Tetragonal W2V3C5 from first principles

W2V3C5 was modelled from W2Si3C5 (I-4m2; itself made from SiC by substitution) by replacing Si by V.

How was it computed?
VASP relaxed the cell in r2SCAN, with PBE PAW potentials (C, V_sv, W_sv), a 520 eV cutoff, Gaussian smearing of 0.1 eV. A copy was also relaxed with PBEsol (VASP) and the machine-learned potential PET-MAD-S 1.6.

Computing times, on virtual CPUs of a shared Intel Xeon server
Method | k-points | One run
r2SCAN (VASP) | 9×9×9 | 4.5 min on 2 CPUs
PBEsol (VASP) | 9×9×9 | 3.6 min on 1 CPU
SCAN (VASP) | 9×9×9 | 5.3 min on 2 CPUs
PET-MAD-S 1.6 | n/a | under 1 s on 1 CPU
One run is the wall time to compute the 10-atom cell from scratch, at fixed geometry with those k-points, plus any analysis of its bands, orbitals and charges, which differs between methods.

The formation energy's elemental references include diamond-cubic C. The density of states is a broadened average over interpolated bands, and can be 20% or more from the value at the Fermi level itself.

Where are the atoms?
data_W2V3C5
_symmetry_space_group_name_H-M 'I-4m2'
_symmetry_Int_Tables_number 119
_cell_length_a 3.235
_cell_length_b 3.235
_cell_length_c 22.882
_cell_angle_alpha 90
_cell_angle_beta 90
_cell_angle_gamma 90
loop_
_atom_site_label
_atom_site_fract_x
_atom_site_fract_y
_atom_site_fract_z
C1 0 0 0.202
C2 0 0 0.3955
C3 0 0 0
V1 0 0.5 0.1545
V2 0.5 0 0.25
W1 0.5 0 0.0533

What does the calculation predict?
Formation energy (eV/atom): r2SCAN gives 0.137, PBEsol gives 0.281, PET-MAD-S 1.6 gives 0.142
Volume per atom (Å³): r2SCAN gives 11.98, PBEsol gives 11.78, PET-MAD-S 1.6 gives 12.01
Bulk modulus (GPa): PET-MAD-S 1.6 gives 224
Density of states at E_F (states/eV per atom): r2SCAN gives 0.61, PBEsol gives 0.64

It has no band gap in r2SCAN, and the states at the Fermi level are mainly V d and W d.

What is known of its stability?
At 0 K, PET-MAD-S 1.6 finds it unstable, with imaginary vibration in a supercell of 40 atoms (down to 31i cm⁻¹). In r2SCAN it is unstable against its elements.